Relaxed structures: SnSiO4

One point defect at a time was put into SnSiO4: O vacancy (site 2 of 4); O vacancy (site 3 of 4); Sn vacancy. The perfect cell has 24 atoms. Its lattice was held, and the atoms relaxed.

SnSiO4 (Pc), relaxed in PBE+D3 (SIESTA):
{"group": "Pc", "cell": {"a": 4.997, "b": 5.131, "c": 8.843, "beta": 124.4}, "sites": [["O", "2a", 0.2861, 0.2775, 0.1115], ["O", "2a", 0.5532, 0.2138, 0.9307], ["O", "2a", 0.7203, 0.3532, 0.6408], ["O", "2a", 0.9273, 0.1983, 0.3169], ["Si", "2a", 0.6257, 0.3344, 0.124], ["Sn", "2a", 0.8873, 0.167, 0.876]]}

A neutral O vacancy (site 2 of 4) in SnSiO4 (Pc), 24-atom cell, relaxed in r2SCAN (VASP):
23
Lattice="5.2357 5.3033 0.001 -5.2357 5.3033 -0.001 -5.2345 0 7.413" pbc="T T T"
O 1.825 6.313 0.322
O -3.416 6.402 0.422
Sn -0.04 6.413 0.816
Sn 0.042 1.487 1.203
O -0.493 4.694 1.61
O -5.736 4.982 1.744
O -0.45 7.678 2.208
Si 0.063 3.632 2.678
Si -5.266 3.838 2.771
O -3.657 3.892 3.02
O -3.613 9.105 3.038
O -0.827 3.55 4.018
O -5.975 4.037 4.232
Sn -2.594 4.158 4.608
Sn -2.619 9.525 4.666
O -3.15 0.723 5.133
O -2.696 6.017 5.121
O -3.025 3.124 6.183
O -3.073 8.378 6.154
Si -7.937 6.856 6.47
Si -2.513 6.883 6.498
O -6.327 6.595 6.62
O -6.203 1.587 6.929

A neutral O vacancy (site 2 of 4) in SnSiO4 (Pc), 24-atom cell, relaxed in PBEsol (VASP):
23
Lattice="5.23 5.3262 0.0018 -5.23 5.3262 -0.0018 -5.2276 0 7.4441" pbc="T T T"
O 1.834 6.349 0.349
O -3.401 6.434 0.439
Sn -0.042 6.46 0.822
Sn 0.042 1.513 1.204
O -0.499 4.733 1.616
O -5.737 5.032 1.76
O -0.47 7.733 2.207
Si 0.063 3.665 2.687
Si -5.261 3.873 2.778
O -3.639 3.913 3.02
O -3.593 9.135 3.041
O -0.821 3.564 4.041
O -5.957 4.053 4.259
Sn -2.598 4.164 4.629
Sn -2.614 9.552 4.688
O -2.71 6.026 5.147
O -3.156 0.705 5.158
O -3.033 3.122 6.203
O -3.079 8.402 6.176
Si -7.926 6.871 6.496
Si -2.51 6.9 6.527
O -6.305 6.611 6.636
O -6.181 1.58 6.944

A neutral O vacancy (site 2 of 4) in SnSiO4 (Pc), 24-atom cell, relaxed in PBE+D3 (SIESTA):
23
Lattice="4.997 5.1308 0.0003 -4.997 5.1308 -0.0003 -4.9967 0 7.2955" pbc="T T T"
O -3.09 6.14 0.501
O 1.841 6.143 0.481
Sn -0.119 6.123 0.84
Sn -0.009 1.224 1.187
O -0.606 4.263 1.393
O -0.56 9.56 1.453
O -0.485 7.104 2.526
Si 0.046 3.409 2.629
Si -5.021 3.552 2.729
O -3.368 3.705 2.831
O -3.331 8.761 2.831
O -0.65 3.552 4.109
O -5.584 4.082 4.2
Sn -2.522 4.153 4.562
Sn -2.544 9.312 4.592
O -3.12 0.919 4.953
O -2.844 6.067 4.96
O -2.979 3.226 6.254
O -2.933 8.337 6.269
O -5.92 6.513 6.368
Si -7.577 6.751 6.367
Si -2.424 6.762 6.424
O -5.809 1.445 6.637

A neutral O vacancy (site 3 of 4) in SnSiO4 (Pc), 24-atom cell, relaxed in r2SCAN (VASP):
23
Lattice="5.2357 5.3033 0.001 -5.2357 5.3033 -0.001 -5.2345 0 7.413" pbc="T T T"
O 1.698 6.511 0.342
Sn 0.367 1.058 0.684
Sn -0.08 6.347 1.044
O -5.415 4.582 1.34
O -0.534 4.572 1.64
O -0.192 2.051 2.3
O -0.419 7.547 2.521
Si -5.167 3.791 2.724
Si 0.017 3.566 2.798
O 1.603 3.887 3.019
O -3.579 3.85 3.074
O -5.968 4.367 4.026
O -0.742 3.848 4.22
Sn -2.585 9.605 4.584
Sn -2.585 4.271 4.673
O -3.023 6.096 5.137
O -3.172 0.767 5.172
O -2.903 8.512 6.149
O -3.094 3.193 6.232
Si -8.093 6.924 6.505
Si -2.619 6.941 6.484
O -1.079 6.649 6.799
O -6.636 6.568 7.056

A neutral O vacancy (site 3 of 4) in SnSiO4 (Pc), 24-atom cell, relaxed in PBEsol (VASP):
23
Lattice="5.23 5.3262 0.0018 -5.23 5.3262 -0.0018 -5.2276 0 7.4441" pbc="T T T"
O 1.721 6.532 0.37
Sn 0.369 1.083 0.69
Sn -0.072 6.39 1.053
O -5.409 4.626 1.348
O -0.544 4.616 1.65
O -0.206 2.081 2.301
O -0.442 7.599 2.521
Si -5.162 3.823 2.734
Si 0.017 3.602 2.807
O 1.615 3.914 3.021
O -3.562 3.865 3.079
O -5.953 4.388 4.059
O -0.731 3.871 4.249
Sn -2.584 9.629 4.609
Sn -2.584 4.274 4.697
O -3.182 0.747 5.198
O -3.037 6.099 5.165
O -2.923 8.53 6.17
O -3.098 3.192 6.259
Si -8.077 6.938 6.529
Si -2.615 6.954 6.51
O -1.059 6.674 6.807
O -6.607 6.579 7.069

A neutral O vacancy (site 3 of 4) in SnSiO4 (Pc), 24-atom cell, relaxed in PBE+D3 (SIESTA):
23
Lattice="4.997 5.1308 0.0003 -4.997 5.1308 -0.0003 -4.9967 0 7.2955" pbc="T T T"
O 1.841 6.308 0.553
Sn 0.362 0.899 0.687
Sn -0.046 6.036 1.035
O -0.323 9.328 1.224
O -0.647 4.201 1.459
O -0.261 1.762 2.422
Si -0.013 3.348 2.74
Si -4.942 3.554 2.694
O -0.465 7.099 2.662
O 1.616 3.727 2.794
O -3.299 3.722 2.887
O -5.578 4.225 4.072
O -0.597 3.82 4.228
Sn -2.519 9.374 4.502
Sn -2.509 4.267 4.625
O -3.136 0.964 4.953
O -3.126 6.108 5.048
O -2.852 8.453 6.238
O -2.985 3.271 6.315
Si -7.69 6.785 6.387
Si -2.502 6.836 6.422
O -0.917 6.453 6.461
O -6.154 6.34 6.708

A neutral Sn vacancy in SnSiO4 (Pc), 24-atom cell, spin-polarized, relaxed in r2SCAN (VASP):
23
Lattice="5.2357 5.3033 0.001 -5.2357 5.3033 -0.001 -5.2345 0 7.413" pbc="T T T"
O -3.657 6.889 0.11
Sn -0.236 6.455 0.731
Sn -0.028 0.981 1.015
O -0.616 4.803 1.674
O -4.694 4.779 2.108
O -0.467 2.309 2.342
O -0.268 7.605 2.291
Si 0.133 3.769 2.661
O 1.778 3.912 2.722
Si -5.17 3.623 3.12
O -3.642 2.988 3.97
O -6.163 3.999 4.273
O 0.195 4.019 4.292
Sn -2.875 9.065 4.75
O -2.861 7.013 4.88
O -8.246 5.738 5.086
O -3.651 2.965 5.312
Si -8.041 6.85 6.167
Si -2.651 7.009 6.502
O -6.525 7.163 6.642
O -7.965 3.331 6.761
O -1.251 6.255 6.947
O -3.744 6.166 7.376

A neutral Sn vacancy in SnSiO4 (Pc), 24-atom cell, spin-polarized, relaxed in PBE+D3 (SIESTA):
23
Lattice="4.997 5.1308 0.0003 -4.997 5.1308 -0.0003 -4.9967 0 7.2955" pbc="T T T"
O -3.287 6.922 0.364
Sn -0.116 6.211 0.786
Sn 0.004 0.926 0.944
O -0.921 4.516 1.492
O -4.392 4.359 1.787
O -0.68 2.051 2.429
Si -0.137 3.601 2.617
O 1.527 3.906 2.601
O -0.085 7.067 2.596
Si -4.856 3.483 3.093
O -3.259 3.219 4.009
O -5.896 4.077 4.147
O -0.081 3.968 4.253
O -2.809 6.689 4.637
Sn -2.868 8.813 4.649
O -3.009 0.548 5.137
O -3.469 3.087 5.357
Si -2.587 1.685 6.172
Si -2.49 6.624 6.269
O -0.955 5.983 6.516
O -5.988 7.104 6.487
O -2.696 8.245 6.659
O -3.396 5.644 7.28
